Relaxed structures: Ba6IrPt2

In Ba6IrPt2, one Ir atom in 4 was replaced by Co, Cu or Ag. All runs used one cell of 36 atoms, in which the atoms and the lattice relaxed.

Co substituting for Ir in Ba6IrPt2 (R-3), 1 in 4, relaxed in r2SCAN:
{"group": "R-3", "cell": {"a": 15.715, "c": 22.344}, "sites": [["Ba", "18f", 0.0052, 0.3483, 0.0846], ["Ba", "18f", 0.0061, 0.8483, 0.084], ["Ba", "18f", 0.0111, 0.8288, 0.4179], ["Ba", "18f", 0.0162, 0.177, 0.2476], ["Co", "3a", 0, 0, 0], ["Ir", "9e", 0, 0.5, 0], ["Pt", "6c", 0, 0, 0.1716], ["Pt", "18f", 0.0001, 0.4991, 0.1756]]}

Co substituting for Ir in Ba6IrPt2 (R-3), 1 in 4, relaxed in PBEsol:
{"group": "R-3", "cell": {"a": 15.368, "c": 21.758}, "sites": [["Ba", "18f", 0.0029, 0.3451, 0.0847], ["Ba", "18f", 0.0048, 0.8461, 0.0834], ["Ba", "18f", 0.0096, 0.8303, 0.4179], ["Ba", "18f", 0.0126, 0.1756, 0.2478], ["Co", "3a", 0, 0, 0], ["Ir", "9e", 0, 0.5, 0], ["Pt", "6c", 0, 0, 0.1703], ["Pt", "18f", 0.0004, 0.5009, 0.8257]]}

Co substituting for Ir in Ba6IrPt2 (R-3), 1 in 4, relaxed in HSE06:
{"group": "R-3", "cell": {"a": 15.767, "c": 22.353}, "sites": [["Ba", "18f", 0.005, 0.3487, 0.0844], ["Ba", "18f", 0.0061, 0.849, 0.0836], ["Ba", "18f", 0.0117, 0.8289, 0.4178], ["Ba", "18f", 0.0167, 0.1774, 0.2478], ["Co", "3a", 0, 0, 0], ["Ir", "9e", 0, 0.5, 0], ["Pt", "6c", 0, 0, 0.1716], ["Pt", "18f", 0.0001, 0.501, 0.8242]]}

Cu substituting for Ir in Ba6IrPt2 (R-3), 1 in 4, relaxed in r2SCAN:
{"group": "R-3", "cell": {"a": 15.746, "c": 22.565}, "sites": [["Ba", "18f", 0.0035, 0.8404, 0.0906], ["Ba", "18f", 0.0063, 0.3242, 0.4163], ["Ba", "18f", 0.0117, 0.8295, 0.4176], ["Ba", "18f", 0.0188, 0.1771, 0.2481], ["Cu", "3a", 0, 0, 0], ["Ir", "9e", 0, 0.5, 0], ["Pt", "6c", 0, 0, 0.1697], ["Pt", "18f", 0.0016, 0.4976, 0.1737]]}

Cu substituting for Ir in Ba6IrPt2 (R-3), 1 in 4, relaxed in PBEsol:
{"group": "R-3", "cell": {"a": 15.416, "c": 21.93}, "sites": [["Ba", "18f", 0.0029, 0.8383, 0.0896], ["Ba", "18f", 0.0051, 0.326, 0.4162], ["Ba", "18f", 0.0097, 0.8308, 0.4173], ["Ba", "18f", 0.0153, 0.1754, 0.2481], ["Cu", "3a", 0, 0, 0], ["Ir", "9e", 0, 0.5, 0], ["Pt", "6c", 0, 0, 0.1679], ["Pt", "18f", 0.0017, 0.4981, 0.172]]}

Cu substituting for Ir in Ba6IrPt2 (R-3), 1 in 4, relaxed in HSE06:
{"group": "R-3", "cell": {"a": 15.813, "c": 22.609}, "sites": [["Ba", "18f", 0.0029, 0.8391, 0.0916], ["Ba", "18f", 0.0065, 0.3238, 0.4159], ["Ba", "18f", 0.0124, 0.8295, 0.4175], ["Ba", "18f", 0.0196, 0.1775, 0.2483], ["Cu", "3a", 0, 0, 0], ["Ir", "9e", 0, 0.5, 0], ["Pt", "6c", 0, 0, 0.1692], ["Pt", "18f", 0.0017, 0.4973, 0.1735]]}

Ag substituting for Ir in Ba6IrPt2 (R-3), 1 in 4, relaxed in r2SCAN:
{"group": "R-3", "cell": {"a": 15.758, "c": 22.664}, "sites": [["Ag", "3a", 0, 0, 0], ["Ba", "18f", 0.0009, 0.8361, 0.0933], ["Ba", "18f", 0.0047, 0.3224, 0.4155], ["Ba", "18f", 0.012, 0.8297, 0.4176], ["Ba", "18f", 0.0203, 0.177, 0.2483], ["Ir", "9e", 0, 0.5, 0], ["Pt", "6c", 0, 0, 0.1692], ["Pt", "18f", 0.0022, 0.497, 0.173]]}

Ag substituting for Ir in Ba6IrPt2 (R-3), 1 in 4, relaxed in PBEsol:
{"group": "R-3", "cell": {"a": 15.431, "c": 22.015}, "sites": [["Ag", "3a", 0, 0, 0], ["Ba", "18f", 0.0003, 0.8336, 0.0923], ["Ba", "18f", 0.0033, 0.3239, 0.4154], ["Ba", "18f", 0.01, 0.831, 0.4172], ["Ba", "18f", 0.0168, 0.1752, 0.2482], ["Ir", "9e", 0, 0.5, 0], ["Pt", "6c", 0, 0, 0.1671], ["Pt", "18f", 0.0025, 0.4975, 0.1712]]}

Ag substituting for Ir in Ba6IrPt2 (R-3), 1 in 4, relaxed in HSE06:
{"group": "R-3", "cell": {"a": 15.826, "c": 22.703}, "sites": [["Ag", "3a", 0, 0, 0], ["Ba", "18f", 0.0006, 0.8354, 0.0939], ["Ba", "18f", 0.0052, 0.3222, 0.4152], ["Ba", "18f", 0.0128, 0.8298, 0.4175], ["Ba", "18f", 0.0209, 0.1774, 0.2485], ["Ir", "9e", 0, 0.5, 0], ["Pt", "6c", 0, 0, 0.169], ["Pt", "18f", 0.0022, 0.4967, 0.173]]}
